Relaxed structures: Ti3TaAl8

One point defect at a time was put into Ti3TaAl8: Ti vacancy (site 1 of 3); Ti vacancy (site 2 of 3). The perfect cell has 36 atoms. Its lattice was held, and the atoms relaxed.

A neutral Ti vacancy (site 1 of 3) in Ti3TaAl8 (Amm2), 36-atom cell, relaxed in r2SCAN (VASP):
{"group": "Amm2", "cell": {"a": 7.972, "b": 11.714, "c": 12.131}, "sites": [["Al", "2a", 0, 0, 0.5023], ["Al", "2b", 0.5, 0, 0.5035], ["Al", "4c", 0.2465, 0, 0.9977], ["Al", "4c", 0.2483, 0, 0.3272], ["Al", "4c", 0.2489, 0, 0.6726], ["Al", "4d", 0, 0.1614, 0.9927], ["Al", "4e", 0.5, 0.166, 0.0015], ["Al", "8f", 0.2468, 0.1659, 0.8281], ["Al", "8f", 0.2475, 0.166, 0.172], ["Al", "8f", 0.2479, 0.168, 0.501], ["Ta", "2b", 0.5, 0, 0.8449], ["Ta", "4e", 0.5, 0.1651, 0.3449], ["Ti", "2a", 0, 0, 0.1527], ["Ti", "2b", 0.5, 0, 0.1585], ["Ti", "4d", 0, 0.1653, 0.344], ["Ti", "4d", 0, 0.1672, 0.6559], ["Ti", "4e", 0.5, 0.1681, 0.6581]]}

A neutral Ti vacancy (site 1 of 3) in Ti3TaAl8 (Amm2), 36-atom cell, relaxed in PBEsol (VASP):
{"group": "Amm2", "cell": {"a": 7.942, "b": 11.689, "c": 12.11}, "sites": [["Al", "2a", 0, 0, 0.5024], ["Al", "2b", 0.5, 0, 0.5036], ["Al", "4c", 0.2464, 0, 0.9977], ["Al", "4c", 0.248, 0, 0.3269], ["Al", "4c", 0.2487, 0, 0.6729], ["Al", "4d", 0, 0.1616, 0.9929], ["Al", "4e", 0.5, 0.166, 0.0016], ["Al", "8f", 0.246, 0.1657, 0.8277], ["Al", "8f", 0.2475, 0.166, 0.1723], ["Al", "8f", 0.248, 0.1679, 0.501], ["Ta", "2b", 0.5, 0, 0.8446], ["Ta", "4e", 0.5, 0.1652, 0.3446], ["Ti", "2a", 0, 0, 0.1528], ["Ti", "2b", 0.5, 0, 0.1587], ["Ti", "4d", 0, 0.1651, 0.3441], ["Ti", "4d", 0, 0.1676, 0.6556], ["Ti", "4e", 0.5, 0.1683, 0.6584]]}

A neutral Ti vacancy (site 2 of 3) in Ti3TaAl8 (Amm2), 36-atom cell, relaxed in r2SCAN (VASP):
{"group": "Amm2", "cell": {"a": 7.972, "b": 11.714, "c": 12.131}, "sites": [["Al", "2a", 0, 0, 0.4976], ["Al", "2b", 0.5, 0, 0.4991], ["Al", "4c", 0.2471, 0, 0.004], ["Al", "4c", 0.2476, 0, 0.326], ["Al", "4c", 0.2497, 0, 0.6713], ["Al", "4d", 0, 0.1609, 0.0074], ["Al", "4e", 0.5, 0.1656, 0.0008], ["Al", "8f", 0.2466, 0.1657, 0.8267], ["Al", "8f", 0.2478, 0.168, 0.5005], ["Al", "8f", 0.2483, 0.1662, 0.1704], ["Ta", "2b", 0.5, 0, 0.8422], ["Ta", "4e", 0.5, 0.1682, 0.3424], ["Ti", "2a", 0, 0, 0.847], ["Ti", "2b", 0.5, 0, 0.1564], ["Ti", "4d", 0, 0.1651, 0.6555], ["Ti", "4d", 0, 0.1672, 0.3433], ["Ti", "4e", 0.5, 0.165, 0.6552]]}

A neutral Ti vacancy (site 2 of 3) in Ti3TaAl8 (Amm2), 36-atom cell, relaxed in PBEsol (VASP):
{"group": "Amm2", "cell": {"a": 7.942, "b": 11.689, "c": 12.11}, "sites": [["Al", "2a", 0, 0, 0.4973], ["Al", "2b", 0.5, 0, 0.4991], ["Al", "4c", 0.247, 0, 0.0042], ["Al", "4c", 0.247, 0, 0.3255], ["Al", "4c", 0.2495, 0, 0.6714], ["Al", "4d", 0, 0.161, 0.0073], ["Al", "4e", 0.5, 0.1656, 0.001], ["Al", "8f", 0.2463, 0.1657, 0.8264], ["Al", "8f", 0.2479, 0.1662, 0.1708], ["Al", "8f", 0.2479, 0.1679, 0.5006], ["Ta", "2b", 0.5, 0, 0.8419], ["Ta", "4e", 0.5, 0.1683, 0.342], ["Ti", "2a", 0, 0, 0.8471], ["Ti", "2b", 0.5, 0, 0.1565], ["Ti", "4d", 0, 0.1648, 0.6554], ["Ti", "4d", 0, 0.1676, 0.3437], ["Ti", "4e", 0.5, 0.165, 0.6555]]}
